Relaxed structures: IrO2

In IrO2, every O atom was replaced by S or Se. Each began in the structure of IrO2, and the atoms and the lattice relaxed within its symmetry.

IrO2 (Pa-3), relaxed in r2SCAN (our DFT code):
{"group": "Pa-3", "cell": {"a": 4.881}, "sites": [["Ir", "4a", 0, 0, 0], ["O", "8c", 0.151, 0.651, 0.849]]}

IrO2 (Pa-3), relaxed in revTPSS (VASP):
{"group": "Pa-3", "cell": {"a": 4.906}, "sites": [["Ir", "4a", 0, 0, 0], ["O", "8c", 0.1505, 0.6505, 0.8495]]}

IrO2 (Pa-3), relaxed in TM (VASP):
{"group": "Pa-3", "cell": {"a": 4.907}, "sites": [["Ir", "4a", 0, 0, 0], ["O", "8c", 0.1503, 0.6503, 0.8497]]}

IrO2 (Pa-3), relaxed in HSE12+SOC (our DFT code):
{"group": "Pa-3", "cell": {"a": 4.854}, "sites": [["Ir", "4a", 0, 0, 0], ["O", "8c", 0.1523, 0.6523, 0.8477]]}

IrO2 (Pa-3), relaxed in HSE06 (our DFT code):
{"group": "Pa-3", "cell": {"a": 4.851}, "sites": [["Ir", "4a", 0, 0, 0], ["O", "8c", 0.1511, 0.6511, 0.8489]]}

IrO2 (Pa-3), relaxed in LDA (SIESTA):
{"group": "Pa-3", "cell": {"a": 4.826}, "sites": [["Ir", "4a", 0, 0, 0], ["O", "8c", 0.1484, 0.6484, 0.8516]]}

IrS2 (Pa-3), relaxed in r2SCAN (our DFT code):
{"group": "Pa-3", "cell": {"a": 5.717}, "sites": [["Ir", "4a", 0, 0, 0], ["S", "8c", 0.1336, 0.6336, 0.8664]]}

IrS2 (Pa-3), relaxed in HSE12+SOC (our DFT code):
{"group": "Pa-3", "cell": {"a": 5.675}, "sites": [["Ir", "4a", 0, 0, 0], ["S", "8c", 0.1328, 0.6328, 0.8672]]}

IrS2 (Pa-3), relaxed in HSE06 (our DFT code):
{"group": "Pa-3", "cell": {"a": 5.677}, "sites": [["Ir", "4a", 0, 0, 0], ["S", "8c", 0.1328, 0.6328, 0.8672]]}

IrS2 (Pa-3), relaxed in LDA (SIESTA):
{"group": "Pa-3", "cell": {"a": 5.652}, "sites": [["Ir", "4a", 0, 0, 0], ["S", "8c", 0.131, 0.631, 0.869]]}

IrSe2 (Pa-3), relaxed in r2SCAN (our DFT code):
{"group": "Pa-3", "cell": {"a": 6.051}, "sites": [["Ir", "4a", 0, 0, 0], ["Se", "8c", 0.1307, 0.6307, 0.8693]]}

IrSe2 (Pa-3), relaxed in revTPSS (VASP):
{"group": "Pa-3", "cell": {"a": 6.03}, "sites": [["Ir", "4a", 0, 0, 0], ["Se", "8c", 0.1316, 0.6316, 0.8684]]}

IrSe2 (Pa-3), relaxed in TM (VASP):
{"group": "Pa-3", "cell": {"a": 6.017}, "sites": [["Ir", "4a", 0, 0, 0], ["Se", "8c", 0.1313, 0.6313, 0.8687]]}

IrSe2 (Pa-3), relaxed in HSE12+SOC (our DFT code):
{"group": "Pa-3", "cell": {"a": 6.001}, "sites": [["Ir", "4a", 0, 0, 0], ["Se", "8c", 0.1324, 0.6324, 0.8676]]}

IrSe2 (Pa-3), relaxed in HSE06 (our DFT code):
{"group": "Pa-3", "cell": {"a": 6.006}, "sites": [["Ir", "4a", 0, 0, 0], ["Se", "8c", 0.1311, 0.6311, 0.8689]]}

IrSe2 (Pa-3), relaxed in LDA (SIESTA):
{"group": "Pa-3", "cell": {"a": 6.039}, "sites": [["Ir", "4a", 0, 0, 0], ["Se", "8c", 0.1299, 0.6299, 0.8701]]}
